Relaxed structures: TiMoN

In TiMoN, every Ti atom was replaced by V or W. Each began in the structure of TiMoN, and the atoms and the lattice relaxed within its symmetry.

TiMoN (Imma), relaxed in r2SCAN (our DFT code):
{"group": "Imma", "cell": {"a": 4.167, "b": 4.319, "c": 7.988}, "sites": [["Mo", "4e", 0, 0.25, 0.3583], ["N", "4e", 0, 0.25, 0.6238], ["Ti", "4e", 0, 0.25, 0.8751]]}

TiMoN (Imma), relaxed in LDA (VASP):
{"group": "Imma", "cell": {"a": 4.116, "b": 4.229, "c": 7.974}, "sites": [["Mo", "4e", 0, 0.25, 0.3647], ["N", "4e", 0, 0.25, 0.6255], ["Ti", "4e", 0, 0.25, 0.8738]]}

TiMoN (Imma), relaxed in GAM (VASP):
{"group": "Imma", "cell": {"a": 4.195, "b": 4.286, "c": 8.109}, "sites": [["Mo", "4e", 0, 0.25, 0.3692], ["N", "4e", 0, 0.25, 0.6295], ["Ti", "4e", 0, 0.25, 0.876]]}

TiMoN (Imma), relaxed in r2SCAN+SOC (our DFT code):
{"group": "Imma", "cell": {"a": 4.166, "b": 4.318, "c": 7.994}, "sites": [["Mo", "4e", 0, 0.25, 0.3586], ["N", "4e", 0, 0.25, 0.6238], ["Ti", "4e", 0, 0.25, 0.8749]]}

TiMoN (Imma), relaxed in HSE06 (our DFT code):
{"group": "Imma", "cell": {"a": 4.136, "b": 4.303, "c": 7.926}, "sites": [["Mo", "4e", 0, 0.25, 0.3581], ["N", "4e", 0, 0.25, 0.6249], ["Ti", "4e", 0, 0.25, 0.8752]]}

TiMoN (Imma), relaxed in HSEsol (our DFT code):
{"group": "Imma", "cell": {"a": 4.114, "b": 4.272, "c": 7.874}, "sites": [["Mo", "4e", 0, 0.25, 0.3584], ["N", "4e", 0, 0.25, 0.6251], ["Ti", "4e", 0, 0.25, 0.8758]]}

TiMoN (Imma), relaxed in WC (SIESTA):
{"group": "Imma", "cell": {"a": 4.159, "b": 4.285, "c": 8.004}, "sites": [["Mo", "4e", 0, 0.25, 0.3614], ["N", "4e", 0, 0.25, 0.6249], ["Ti", "4e", 0, 0.25, 0.8754]]}

VMoN (Imma), relaxed in r2SCAN (our DFT code):
{"group": "Imma", "cell": {"a": 4.074, "b": 4.21, "c": 7.814}, "sites": [["Mo", "4e", 0, 0.25, 0.3567], ["N", "4e", 0, 0.25, 0.6253], ["V", "4e", 0, 0.25, 0.8796]]}

VMoN (Imma), relaxed in PBEsol (our DFT code):
{"group": "Imma", "cell": {"a": 4.042, "b": 4.179, "c": 7.813}, "sites": [["Mo", "4e", 0, 0.25, 0.361], ["N", "4e", 0, 0.25, 0.6265], ["V", "4e", 0, 0.25, 0.8771]]}

VMoN (Imma), relaxed in LDA (VASP):
{"group": "Imma", "cell": {"a": 4.019, "b": 4.158, "c": 7.768}, "sites": [["Mo", "4e", 0, 0.25, 0.3612], ["N", "4e", 0, 0.25, 0.6269], ["V", "4e", 0, 0.25, 0.8778]]}

VMoN (Imma), relaxed in GAM (VASP):
{"group": "Imma", "cell": {"a": 4.104, "b": 4.199, "c": 7.832}, "sites": [["Mo", "4e", 0, 0.25, 0.3673], ["N", "4e", 0, 0.25, 0.635], ["V", "4e", 0, 0.25, 0.8888]]}

VMoN (Imma), relaxed in r2SCAN+SOC (our DFT code):
{"group": "Imma", "cell": {"a": 4.073, "b": 4.21, "c": 7.819}, "sites": [["Mo", "4e", 0, 0.25, 0.3568], ["N", "4e", 0, 0.25, 0.6252], ["V", "4e", 0, 0.25, 0.8792]]}

VMoN (Imma), relaxed in HSE06 (our DFT code):
{"group": "Imma", "cell": {"a": 4.062, "b": 4.165, "c": 7.727}, "sites": [["Mo", "4e", 0, 0.25, 0.3547], ["N", "4e", 0, 0.25, 0.6262], ["V", "4e", 0, 0.25, 0.8826]]}

VMoN (Imma), relaxed in HSEsol (our DFT code):
{"group": "Imma", "cell": {"a": 4.037, "b": 4.142, "c": 7.668}, "sites": [["Mo", "4e", 0, 0.25, 0.3558], ["N", "4e", 0, 0.25, 0.6274], ["V", "4e", 0, 0.25, 0.8837]]}

VMoN (Imma), relaxed in WC (SIESTA):
{"group": "Imma", "cell": {"a": 4.065, "b": 4.204, "c": 7.811}, "sites": [["Mo", "4e", 0, 0.25, 0.3602], ["N", "4e", 0, 0.25, 0.6275], ["V", "4e", 0, 0.25, 0.8804]]}

WMoN (Imma), relaxed in r2SCAN (our DFT code):
{"group": "Imma", "cell": {"a": 4.186, "b": 4.245, "c": 8.191}, "sites": [["Mo", "4e", 0, 0.25, 0.378], ["N", "4e", 0, 0.25, 0.6404], ["W", "4e", 0, 0.25, 0.898]]}

WMoN (Imma), relaxed in GAM (VASP):
{"group": "Imma", "cell": {"a": 4.194, "b": 4.255, "c": 8.183}, "sites": [["Mo", "4e", 0, 0.25, 0.3764], ["N", "4e", 0, 0.25, 0.6401], ["W", "4e", 0, 0.25, 0.8959]]}

WMoN (Imma), relaxed in r2SCAN+SOC (our DFT code):
{"group": "Imma", "cell": {"a": 4.185, "b": 4.242, "c": 8.202}, "sites": [["Mo", "4e", 0, 0.25, 0.3782], ["N", "4e", 0, 0.25, 0.6406], ["W", "4e", 0, 0.25, 0.898]]}

WMoN (Imma), relaxed in HSE06 (our DFT code):
{"group": "Imma", "cell": {"a": 4.164, "b": 4.214, "c": 8.173}, "sites": [["Mo", "4e", 0, 0.25, 0.38], ["N", "4e", 0, 0.25, 0.6399], ["W", "4e", 0, 0.25, 0.8978]]}

WMoN (Imma), relaxed in HSEsol (our DFT code):
{"group": "Imma", "cell": {"a": 4.146, "b": 4.194, "c": 8.106}, "sites": [["Mo", "4e", 0, 0.25, 0.379], ["N", "4e", 0, 0.25, 0.6392], ["W", "4e", 0, 0.25, 0.8971]]}

VMoN (Imma), held on the lattice of TiMoN, relaxed in r2SCAN (our DFT code):
{"group": "Imma", "cell": {"a": 4.167, "b": 4.318, "c": 7.989}, "sites": [["Mo", "4e", 0, 0.25, 0.3572], ["N", "4e", 0, 0.25, 0.6232], ["V", "4e", 0, 0.25, 0.8717]]}

VMoN (Imma), held on the lattice of TiMoN, relaxed in PBEsol (our DFT code):
{"group": "Imma", "cell": {"a": 4.139, "b": 4.252, "c": 8.034}, "sites": [["Mo", "4e", 0, 0.25, 0.3622], ["N", "4e", 0, 0.25, 0.6241], ["V", "4e", 0, 0.25, 0.8687]]}

VMoN (Imma), held on the lattice of TiMoN, relaxed in GAM (VASP):
{"group": "Imma", "cell": {"a": 4.195, "b": 4.286, "c": 8.108}, "sites": [["Mo", "4e", 0, 0.25, 0.3692], ["N", "4e", 0, 0.25, 0.6307], ["V", "4e", 0, 0.25, 0.8772]]}

VMoN (Imma), held on the lattice of TiMoN, relaxed in r2SCAN+SOC (our DFT code):
{"group": "Imma", "cell": {"a": 4.166, "b": 4.318, "c": 7.994}, "sites": [["Mo", "4e", 0, 0.25, 0.3573], ["N", "4e", 0, 0.25, 0.6232], ["V", "4e", 0, 0.25, 0.8714]]}

VMoN (Imma), held on the lattice of TiMoN, relaxed in HSE06 (our DFT code):
{"group": "Imma", "cell": {"a": 4.137, "b": 4.304, "c": 7.925}, "sites": [["Mo", "4e", 0, 0.25, 0.3542], ["N", "4e", 0, 0.25, 0.6231], ["V", "4e", 0, 0.25, 0.8733]]}

VMoN (Imma), held on the lattice of TiMoN, relaxed in HSEsol (our DFT code):
{"group": "Imma", "cell": {"a": 4.115, "b": 4.273, "c": 7.875}, "sites": [["Mo", "4e", 0, 0.25, 0.3551], ["N", "4e", 0, 0.25, 0.6236], ["V", "4e", 0, 0.25, 0.8736]]}
